Relaxed structures: C

In strained C, one C atom in 48 (site 1 of 2) was replaced by B, N or O. All runs used one cell of 48 atoms, in which the atoms and the lattice normal to the strained plane relaxed.

B substituting for C (site 1 of 2) in C (P63/mmc), under +3% of biaxial strain in the (0001) plane, 1 in 48, spin-polarized, relaxed in rVV10:
{"group": "R32", "cell": {"a": 8.814, "c": 20.36}, "sites": [["B", "3a", 0, 0, 0], ["C", "3b", 0, 0, 0.5], ["C", "6c", 0, 0, 0.166], ["C", "6c", 0, 0, 0.3338], ["C", "9d", 0, 0.3332, 0], ["C", "9d", 0, 0.4982, 0], ["C", "9d", 0, 0.8258, 0], ["C", "9e", 0, 0.1667, 0.5], ["C", "9e", 0, 0.4999, 0.5], ["C", "9e", 0, 0.6666, 0.5], ["C", "18f", 0, 0.1667, 0.8338], ["C", "18f", 0, 0.5, 0.8331], ["C", "18f", 0.0016, 0.8356, 0.3337], ["C", "18f", 0.0031, 0.5035, 0.3332]]}

B substituting for C (site 1 of 2) in C (P63/mmc), under +3% of biaxial strain in the (0001) plane, 1 in 48, spin-polarized, relaxed in r2SCAN+rVV10:
{"group": "R32", "cell": {"a": 8.814, "c": 20.142}, "sites": [["B", "3a", 0, 0, 0], ["C", "3b", 0, 0, 0.5], ["C", "6c", 0, 0, 0.1664], ["C", "6c", 0, 0, 0.3333], ["C", "9d", 0, 0.3332, 0], ["C", "9d", 0, 0.4981, 0], ["C", "9d", 0, 0.8254, 0], ["C", "9e", 0, 0.1667, 0.5], ["C", "9e", 0, 0.4999, 0.5], ["C", "9e", 0, 0.6666, 0.5], ["C", "18f", 0, 0.1667, 0.8334], ["C", "18f", 0, 0.5, 0.8333], ["C", "18f", 0.0017, 0.8357, 0.3333], ["C", "18f", 0.0033, 0.5037, 0.3333]]}

O substituting for C (site 1 of 2) in C (P63/mmc), under +3% of biaxial strain in the (0001) plane, 1 in 48, relaxed in rVV10 (doubtful: the cell's symmetry or starting geometry may have kept it from a lower structure):
{"group": "R32", "cell": {"a": 8.814, "c": 20.19}, "sites": [["C", "3b", 0, 0, 0.5], ["C", "6c", 0, 0, 0.1663], ["C", "6c", 0, 0, 0.3333], ["C", "9d", 0, 0.3341, 0], ["C", "9d", 0, 0.4991, 0], ["C", "9d", 0, 0.823, 0], ["C", "9e", 0, 0.1666, 0.5], ["C", "9e", 0, 0.5, 0.5], ["C", "9e", 0, 0.6667, 0.5], ["C", "18f", 0, 0.1667, 0.1664], ["C", "18f", 0.0001, 0.5, 0.1668], ["C", "18f", 0.0004, 0.4999, 0.3333], ["C", "18f", 0.0007, 0.8339, 0.3333], ["O", "3a", 0, 0, 0]]}

O substituting for C (site 1 of 2) in C (P63/mmc), under +3% of biaxial strain in the (0001) plane, 1 in 48, relaxed in r2SCAN+rVV10 (doubtful: the cell's symmetry or starting geometry may have kept it from a lower structure):
{"group": "R32", "cell": {"a": 8.814, "c": 19.994}, "sites": [["C", "3b", 0, 0, 0.5], ["C", "6c", 0, 0, 0.1663], ["C", "6c", 0, 0, 0.3333], ["C", "9d", 0, 0.334, 0], ["C", "9d", 0, 0.499, 0], ["C", "9d", 0, 0.8232, 0], ["C", "9e", 0, 0.1666, 0.5], ["C", "9e", 0, 0.5, 0.5], ["C", "9e", 0, 0.6667, 0.5], ["C", "18f", 0, 0.1667, 0.1664], ["C", "18f", 0.0001, 0.5, 0.1668], ["C", "18f", 0.0002, 0.4999, 0.3333], ["C", "18f", 0.0007, 0.8339, 0.3333], ["O", "3a", 0, 0, 0]]}
